Relaxed structures: In3GaSeS3

In In3GaSeS3, one In atom in 12 (next to 1 In and 3 S) was replaced by Si, Sn or Pb. All runs used one cell of 32 atoms, in which the atoms and the lattice relaxed.

In3GaSeS3 (Pm), relaxed in r2SCAN:
{"group": "Pm", "cell": {"a": 4.816, "b": 3.916, "c": 10.491, "beta": 90.2}, "sites": [["Ga", "1a", 0.1318, 0, 0.1261], ["In", "1a", 0.913, 0, 0.8913], ["In", "1b", 0.3779, 0.5, 0.6151], ["In", "1b", 0.6216, 0.5, 0.3746], ["S", "1a", 0.0501, 0, 0.6555], ["S", "1a", 0.9458, 0, 0.3307], ["S", "1b", 0.4113, 0.5, 0.1546], ["Se", "1b", 0.5486, 0.5, 0.8522]]}

In3GaSeS3 (Pm), relaxed in r2SCAN+rVV10:
{"group": "Pm", "cell": {"a": 4.57, "b": 3.905, "c": 10.546, "beta": 90.12}, "sites": [["Ga", "1a", 0.1381, 0, 0.1261], ["In", "1a", 0.9138, 0, 0.8924], ["In", "1b", 0.3729, 0.5, 0.6143], ["In", "1b", 0.622, 0.5, 0.3753], ["S", "1a", 0.0234, 0, 0.6535], ["S", "1a", 0.969, 0, 0.3339], ["S", "1b", 0.4372, 0.5, 0.151], ["Se", "1b", 0.5236, 0.5, 0.8534]]}

Si substituting for In (next to 1 In and 3 S) in In3GaSeS3 (Pm), 1 in 12, relaxed in r2SCAN:
32
Lattice="-9.1753 0 0.0083 -4.5876 7.8103 0.0041 4.6002 0 -10.6375" pbc="T T T"
Ga 0.635 3.983 -9.333
Ga -8.54 7.733 -9.324
Ga 0.59 0.071 -9.248
Ga -3.997 3.834 -9.244
S -2.635 1.88 -8.961
S 1.953 2.025 -8.965
S -7.11 5.858 -8.989
S -2.585 5.858 -8.948
S -0.346 4.109 -7.137
S -9.521 7.606 -7.129
S -0.132 0.052 -7.036
S -4.72 3.853 -7.032
Si -1.682 5.858 -6.94
In -6.38 1.926 -6.589
In -1.792 1.979 -6.593
In -6.261 5.858 -6.594
In -2.675 5.858 -4.256
In -7.455 5.858 -4.071
In -7.442 1.948 -4.02
In -2.855 1.957 -4.024
S -4.47 0.002 -3.687
S -9.057 3.903 -3.683
S -4.398 3.947 -3.715
S -4.398 7.768 -3.715
Se -11.319 5.858 -1.58
Se -2.143 1.939 -1.505
Se -6.731 1.966 -1.501
Se -6.783 5.858 -1.522
In -4.927 3.937 -1.2
In -4.927 7.779 -1.2
In -9.545 3.927 -1.129
In -9.545 7.788 -1.129

Si substituting for In (next to 1 In and 3 S) in In3GaSeS3 (Pm), 1 in 12, relaxed in PBEsol (doubtful: it relaxed to a cell whose proportions differ from the given one's by over 8%):
32
Lattice="-8.4608 0 -0.006 -4.2304 7.7786 -0.003 4.2253 0 -10.6936" pbc="T T T"
Ga 0.539 3.968 -9.351
Ga -7.922 7.7 -9.357
Ga 0.492 0.071 -9.272
Ga -3.738 3.818 -9.275
S -2.297 1.87 -9.105
S 1.934 2.019 -9.102
S -6.425 5.834 -9.14
S -2.273 5.834 -9.029
S -0.197 4.087 -7.067
S -8.658 7.58 -7.073
S 0.012 0.048 -6.993
S -4.219 3.842 -6.996
Si -1.578 5.834 -6.935
In -5.94 1.916 -6.675
In -1.71 1.973 -6.672
In -5.827 5.834 -6.68
In -2.464 5.834 -4.29
In -2.63 1.92 -4.077
In -6.86 1.97 -4.08
In -6.829 5.834 -4.1
S -8.533 3.915 -3.772
S -4.217 3.931 -3.806
S -4.217 7.737 -3.806
S -8.533 7.753 -3.772
Se -10.585 5.834 -1.594
Se -2.136 1.924 -1.499
Se -6.366 1.966 -1.502
Se -6.387 5.834 -1.484
In -8.72 3.904 -1.156
In -4.455 3.916 -1.217
In -8.72 7.764 -1.156
In -4.455 7.752 -1.217

Si substituting for In (next to 1 In and 3 S) in In3GaSeS3 (Pm), 1 in 12, relaxed in r2SCAN+rVV10:
32
Lattice="-8.721 0 0.0137 -4.3605 7.7876 0.0068 4.3787 0 -10.7063" pbc="T T T"
Ga 0.607 3.966 -9.374
Ga -8.114 7.716 -9.361
Ga 0.559 0.069 -9.297
Ga -3.801 3.825 -9.29
S -2.403 1.879 -9.06
S 1.957 2.015 -9.067
S -6.664 5.841 -9.078
S -2.369 5.841 -9.023
S -0.237 4.088 -7.132
S -8.958 7.594 -7.118
S -0.038 0.053 -7.048
S -4.398 3.841 -7.042
Si -1.586 5.841 -6.963
In -6.09 1.919 -6.638
In -1.73 1.975 -6.645
In -5.964 5.841 -6.64
In -2.541 5.841 -4.293
In -2.715 1.937 -4.064
In -7.075 1.957 -4.057
In -7.059 5.841 -4.09
S -4.281 3.932 -3.754
S -4.281 7.749 -3.754
S -8.713 3.906 -3.716
S -8.713 7.775 -3.716
Se -10.852 5.841 -1.584
Se -2.136 1.931 -1.509
Se -6.496 1.963 -1.503
Se -6.525 5.841 -1.504
In -4.637 3.917 -1.194
In -4.637 7.764 -1.194
In -9.039 3.914 -1.124
In -9.039 7.767 -1.124

Sn substituting for In (next to 1 In and 3 S) in In3GaSeS3 (Pm), 1 in 12, relaxed in r2SCAN:
32
Lattice="-9.2774 0 -0.0613 -4.6387 7.8422 -0.0306 4.5673 0 -10.6854" pbc="T T T"
Ga 0.557 0.041 -9.395
Ga -4.081 3.88 -9.426
Ga 0.548 3.947 -9.376
Ga -8.73 7.817 -9.437
S -2.717 5.882 -9.286
S -2.73 1.917 -9.097
S 1.909 2.004 -9.067
S -7.362 5.882 -9.095
S -9.604 7.801 -7.253
S -4.846 3.926 -7.215
S -0.327 3.962 -7.192
S -4.846 7.837 -7.215
In -6.484 1.988 -6.753
Sn -1.995 5.882 -6.844
In -1.845 1.933 -6.722
In -6.438 5.882 -6.74
In -7.538 5.882 -4.17
In -7.536 1.969 -4.145
In -2.897 1.952 -4.115
In -2.738 5.882 -3.971
S -9.145 3.928 -3.746
S -4.443 3.938 -3.698
S -9.145 7.835 -3.746
S -4.443 7.825 -3.698
Se -6.812 1.971 -1.61
Se -2.174 1.95 -1.579
Se -6.819 5.882 -1.641
Se -11.42 5.882 -1.477
In -5.023 0.028 -1.188
In -9.662 3.893 -1.218
In -5.037 3.926 -1.192
In -5.037 7.838 -1.192

Sn substituting for In (next to 1 In and 3 S) in In3GaSeS3 (Pm), 1 in 12, relaxed in PBEsol (doubtful: it relaxed to a cell whose proportions differ from the given one's by over 8%):
32
Lattice="-8.4544 0 -0.0311 -4.2272 7.8314 -0.0155 4.1975 0 -10.7805" pbc="T T T"
Ga -7.935 7.807 -9.454
Ga 0.526 0.038 -9.43
Ga -3.702 3.878 -9.445
Ga 0.519 3.94 -9.423
S -2.27 5.874 -9.343
S -2.286 1.916 -9.245
S 1.941 2 -9.23
S -6.506 5.874 -9.237
S -4.234 3.923 -7.163
S -0.11 3.951 -7.154
S -8.564 7.796 -7.185
S -4.234 7.824 -7.163
Sn -1.815 5.874 -6.857
In -1.717 1.939 -6.784
In -5.944 1.977 -6.799
In -5.91 5.874 -6.786
In -6.838 1.98 -4.159
In -6.815 5.874 -4.162
In -2.611 1.935 -4.144
In -2.513 5.874 -4.015
S -8.52 3.942 -3.811
S -4.234 3.927 -3.788
S -8.52 7.806 -3.811
S -4.234 7.82 -3.788
Se -6.371 1.966 -1.557
Se -6.373 5.874 -1.55
Se -2.143 1.95 -1.541
Se -10.585 5.874 -1.45
In -4.489 0.011 -1.195
In -0.27 0.004 -1.177
In -8.717 3.904 -1.211
In -4.498 3.912 -1.193

Sn substituting for In (next to 1 In and 3 S) in In3GaSeS3 (Pm), 1 in 12, relaxed in r2SCAN+rVV10:
32
Lattice="-8.7658 0 -0.0411 -4.3829 7.8289 -0.0206 4.3392 0 -10.7676" pbc="T T T"
Ga -3.828 3.88 -9.468
Ga -8.219 7.806 -9.474
Ga 0.555 0.034 -9.447
Ga 0.547 3.937 -9.433
S -2.439 5.872 -9.348
S -2.456 1.919 -9.196
S 1.927 1.996 -9.176
S -6.83 5.872 -9.185
S -4.47 3.92 -7.22
S -0.194 3.95 -7.203
S -8.96 7.794 -7.244
S -4.47 7.824 -7.22
Sn -1.878 5.872 -6.868
In -1.76 1.933 -6.765
In -6.143 1.981 -6.786
In -6.097 5.872 -6.772
In -7.103 1.972 -4.16
In -7.1 5.872 -4.179
In -2.72 1.942 -4.14
In -2.598 5.872 -4.013
S -8.749 3.928 -3.776
S -8.749 7.815 -3.776
S -4.312 3.922 -3.741
S -4.312 7.821 -3.741
Se -6.534 1.964 -1.586
Se -2.151 1.951 -1.566
Se -6.54 5.872 -1.608
Se -10.902 5.872 -1.469
In -4.708 0.015 -1.183
In -0.334 0 -1.162
In -9.091 3.899 -1.204
In -4.717 3.914 -1.183

Pb substituting for In (next to 1 In and 3 S) in In3GaSeS3 (Pm), 1 in 12, spin-polarized, relaxed in r2SCAN:
32
Lattice="-9.425 0 -0.0009 -4.7125 7.8653 -0.0004 4.7154 0 -10.6912" pbc="T T T"
Ga 0.637 0.02 -9.39
Ga -4.075 3.913 -9.39
Ga -4.084 0.023 -9.341
Ga 0.628 3.91 -9.34
S -2.749 5.899 -9.26
S -2.702 1.968 -9.068
S 2.011 1.965 -9.067
S -7.491 5.899 -9.001
S -4.902 0.057 -7.166
S -0.19 3.876 -7.165
S -4.907 3.957 -7.193
S -4.907 7.841 -7.193
In -1.783 1.936 -6.705
In -6.495 1.997 -6.706
In -6.497 5.899 -6.693
Pb -1.93 5.899 -6.724
In -7.64 1.976 -4.125
In -2.927 1.956 -4.125
In -7.631 5.899 -4.135
In -2.932 5.899 -3.828
S -9.228 3.944 -3.691
S -9.228 7.854 -3.691
S 0.187 0.033 -3.637
S -4.526 3.899 -3.638
Se -6.9 1.954 -1.594
Se -2.188 1.978 -1.594
Se -6.864 5.899 -1.631
Se -11.549 5.899 -1.369
In -5.088 0.036 -1.178
In -9.8 3.896 -1.179
In -0.433 0.028 -1.13
In -5.146 3.905 -1.131

Pb substituting for In (next to 1 In and 3 S) in In3GaSeS3 (Pm), 1 in 12, spin-polarized, relaxed in PBEsol (doubtful):
32
Lattice="-8.5378 0 -0.032 -4.2689 7.8487 -0.016 4.2363 0 -10.7936" pbc="T T T"
Ga -3.726 0.016 -9.45
Ga 0.564 0.009 -9.472
Ga -3.705 3.915 -9.488
Ga 0.543 3.909 -9.434
S -2.302 5.886 -9.428
S -2.303 1.96 -9.278
S 1.966 1.964 -9.262
S -6.62 5.886 -9.235
S -4.321 0.053 -7.199
S -4.322 3.944 -7.229
S -0.052 3.872 -7.183
S -4.322 7.829 -7.229
In -1.734 1.931 -6.811
In -6.002 1.993 -6.827
In -5.99 5.886 -6.801
Pb -1.84 5.886 -6.807
In -2.637 1.941 -4.159
In -6.906 1.983 -4.175
In -6.899 5.886 -4.175
In -2.589 5.886 -3.897
S -8.585 3.946 -3.796
S -4.278 3.91 -3.752
S -8.585 7.827 -3.796
S -0.009 0.014 -3.736
Se -6.425 1.96 -1.573
Se -2.156 1.964 -1.557
Se -6.413 5.886 -1.582
Se -10.681 5.886 -1.372
In -4.552 0.017 -1.197
In -0.309 0.022 -1.153
In -8.821 3.907 -1.213
In -4.578 3.903 -1.169

Pb substituting for In (next to 1 In and 3 S) in In3GaSeS3 (Pm), 1 in 12, spin-polarized, relaxed in r2SCAN+rVV10:
32
Lattice="-8.8881 0 -0.0032 -4.444 7.8488 -0.0016 4.4442 0 -10.7683" pbc="T T T"
Ga 0.621 0.008 -9.45
Ga -3.823 3.916 -9.452
Ga -3.835 0.02 -9.406
Ga 0.609 3.905 -9.404
S -2.459 5.887 -9.354
S -2.439 1.966 -9.176
S 2.005 1.958 -9.175
S -6.942 5.887 -9.114
S -4.522 0.057 -7.186
S -4.531 3.949 -7.215
S -0.078 3.868 -7.185
S -4.531 7.824 -7.215
In -1.709 1.933 -6.754
In -6.153 1.991 -6.756
Pb -1.843 5.887 -6.762
In -6.153 5.887 -6.735
In -2.762 1.949 -4.155
In -7.206 1.975 -4.156
In -7.211 5.887 -4.167
In -2.771 5.887 -3.883
S 0.058 0.032 -3.692
S -8.831 3.935 -3.74
S -4.386 3.893 -3.693
S -8.831 7.838 -3.74
Se -6.612 1.952 -1.588
Se -2.168 1.973 -1.587
Se -6.59 5.887 -1.622
Se -11.025 5.887 -1.381
In -4.776 0.022 -1.177
In -9.22 3.903 -1.179
In -0.378 0.025 -1.132
In -4.822 3.899 -1.134
